Relaxed structures: Sc4AlN5

Films of Sc4AlN5 were cut with (100) or (110) faces. Each has the bulk's composition, and bare surfaces. Indices refer to the conventional cell of the ordered crystal (C2/m). On the cubic axes of the simpler crystal in which Al and Sc aren't told apart, (100) is of the type {211} and (110) is of the type {321}. The in-plane lattice was held at the bulk's, and all atoms relaxed.

The (100) surface of Sc4AlN5 (C2/m), 9.0 Å film, relaxed in PBEsol (VASP):
20
Lattice="7.6181 0 0 0 3.1107 0 0 0 21.1022" pbc="T T F"
Sc 0.364 0 6.704
N 3.671 0 6.818
Sc 4.82 1.555 7.302
N 1.285 1.555 7.533
N 6.437 0 8.096
Al 2.6 0 8.361
N 3.7 1.555 9.225
Sc 7.564 1.555 9.215
N 1.264 0 10.115
Sc 5.007 0 10.088
Sc 2.522 1.555 11.015
N 6.265 1.555 10.987
N 3.829 0 11.877
Sc 7.583 0 11.887
Al 4.929 1.555 12.742
N 1.092 1.555 13.007
N 6.244 0 13.57
Sc 2.709 0 13.8
N 3.858 1.555 14.284
Sc 7.165 1.555 14.399

The (110) surface of Sc4AlN5 (C2/m), 8.8 Å film, relaxed in PBEsol (VASP):
30
Lattice="5.3814 0 0 -1.8287 6.7389 0 0 0 21.2668" pbc="T T F"
Sc 3.18 3.853 6.648
N 1.017 0.389 6.772
N 3.936 2.145 7.227
Sc 0.331 5.56 7.215
N 1.428 3.702 7.597
Al 4.868 0.537 7.816
Sc 2.097 1.603 8.1
N 4.026 4.897 8.267
N 1.396 6.527 8.765
Sc -0.49 3.083 8.899
Sc 2.242 4.568 9.434
N 0.318 1.172 9.516
N 3.122 2.562 10.119
Sc -0.508 6.011 10.08
Al 4.033 0.711 10.633
N 0.428 4.08 10.633
N 3.115 5.599 11.148
Sc 1.363 2.15 11.187
N 2.367 0.25 11.75
Sc 3.995 3.592 11.833
Sc 1.346 5.078 12.368
N 4.841 1.634 12.502
N 2.211 3.264 13
Sc -1.241 6.558 13.167
Al 3.197 0.885 13.451
N -0.572 4.459 13.67
N 2.301 6.016 14.04
Sc 0.524 2.601 14.051
N 1.667 1.033 14.495
Sc 3.057 4.308 14.619
